Relaxed structures: SrAu2ZnGa

One point defect at a time was put into SrAu2ZnGa: Ga-on-Au antisite; Sr interstitial. The perfect cell has 25 atoms. Its lattice was held, and the atoms relaxed.

A neutral Ga-on-Au antisite in SrAu2ZnGa (I-4m2), 25-atom cell, relaxed in r2SCAN:
25
Lattice="-6.5531 2.1844 5.6426 6.5531 -2.1844 5.6426 2.1844 6.5531 -5.6426" pbc="T T T"
Ga 2.176 4.36 -2.841
Zn -0.126 6.554 -2.749
Au 2.146 6.555 -1.435
Sr 4.369 4.369 -0.06
Sr 0.051 4.34 0.012
Au -2.194 2.157 1.38
Au 2.194 2.212 1.38
Au 6.542 2.212 1.397
Au 2.195 6.525 1.397
Au -2.184 6.553 1.366
Zn 2.162 0.01 2.79
Ga 0 2.184 2.801
Zn -2.162 4.359 2.79
Ga 0.008 6.562 2.801
Ga 4.358 2.287 2.854
Zn 2.31 4.368 2.894
Au 4.365 0.044 4.195
Au -4.365 4.325 4.195
Au 0.038 4.367 4.208
Ga 4.369 4.369 4.442
Sr 6.502 -2.156 5.655
Sr 2.149 2.138 5.657
Sr -2.149 2.231 5.657
Zn 0 2.184 8.43
Ga 2.195 -0.103 8.496

A neutral Ga-on-Au antisite in SrAu2ZnGa (I-4m2), 25-atom cell, relaxed in PBEsol:
25
Lattice="-6.481 2.1603 5.639 6.481 -2.1603 5.639 2.1603 6.481 -5.639" pbc="T T T"
Ga 2.155 4.319 -2.84
Zn -0.108 6.484 -2.753
Au 2.131 6.486 -1.405
Sr 4.321 4.321 -0.054
Sr 0.044 4.291 0.011
Au -2.16 6.481 1.34
Au -2.174 2.137 1.362
Au 2.174 2.184 1.362
Au 6.471 2.189 1.375
Au 2.17 6.452 1.375
Zn 2.145 0.006 2.79
Ga 0 2.16 2.798
Ga 4.314 2.241 2.849
Zn -2.145 4.314 2.79
Ga 0.006 6.483 2.799
Zn 2.268 4.318 2.886
Au 4.321 0.03 4.224
Au -4.321 4.291 4.224
Au 0.03 4.315 4.234
Ga 4.321 4.321 4.435
Sr 6.437 -2.131 5.65
Sr 2.127 2.119 5.65
Sr -2.127 2.202 5.65
Zn 0 2.16 8.426
Ga 2.167 -0.081 8.488

A neutral Sr interstitial in SrAu2ZnGa (I-4m2), 25-atom cell, relaxed in r2SCAN:
26
Lattice="-6.5531 2.1844 5.6426 6.5531 -2.1844 5.6426 2.1844 6.5531 -5.6426" pbc="T T T"
Zn -0.071 6.944 -3.224
Ga 2.624 4.133 -2.732
Sr 4.454 4.938 -0.186
Sr 0.662 4.46 -0.146
Au -2.138 2.592 0.94
Au -2.231 6.145 0.94
Au 1.516 1.908 1.489
Au 7.222 2.461 1.489
Sr 4.369 2.184 1.77
Zn 2.256 -0.391 2.419
Ga -0.184 6.303 2.672
Zn -2.184 4.369 2.813
Ga -0.439 2.42 2.911
Zn 1.744 4.187 2.868
Au 4.536 -0.134 3.738
Au 0 0 3.684
Au 4.202 4.503 3.738
Au -3.985 4.285 4.608
Au -0.383 4.452 4.608
Ga 4.369 2.184 4.779
Sr -2.27 1.615 5.457
Sr 1.522 2.093 5.497
Au 0 0 7.342
Ga 2.369 0.25 8.314
Zn 0.44 2.366 8.51
Sr 0 0 10.923

A neutral Sr interstitial in SrAu2ZnGa (I-4m2), 25-atom cell, relaxed in PBEsol:
26
Lattice="-6.481 2.1603 5.639 6.481 -2.1603 5.639 2.1603 6.481 -5.639" pbc="T T T"
Zn -0.071 6.869 -3.219
Ga 2.603 4.078 -2.701
Sr 4.403 4.897 -0.169
Sr 0.655 4.403 -0.14
Au -2.065 2.554 0.904
Au -2.256 6.088 0.904
Au 1.48 1.883 1.483
Au 7.161 2.437 1.483
Sr 4.321 2.16 1.771
Zn 2.232 -0.388 2.42
Ga -0.209 6.202 2.657
Zn -2.16 4.321 2.775
Ga -0.443 2.403 2.938
Zn 1.708 4.137 2.873
Au 4.493 -0.16 3.731
Au 0 0 3.707
Au 4.149 4.481 3.731
Au -3.903 4.23 4.638
Au -0.418 4.411 4.638
Ga 4.321 2.16 4.736
Sr -2.242 1.584 5.47
Sr 1.505 2.078 5.499
Au 0 0 7.334
Ga 2.369 0.279 8.296
Zn 0.452 2.344 8.512
Sr 0 0 10.899
